Relaxed structures: Ba2SnO4

In Ba2SnO4, every Sn atom was replaced by Zr or Hf. Each began in the structure of Ba2SnO4, and the atoms and the lattice relaxed within its symmetry.

Ba2HfO4 (I4/mmm), relaxed in PBEsol (VASP):
{"group": "I4/mmm", "cell": {"a": 4.136, "c": 13.331}, "sites": [["Ba", "4e", 0, 0, 0.3526], ["Hf", "2a", 0, 0, 0], ["O", "4c", 0, 0.5, 0], ["O", "4e", 0, 0, 0.1569]]}
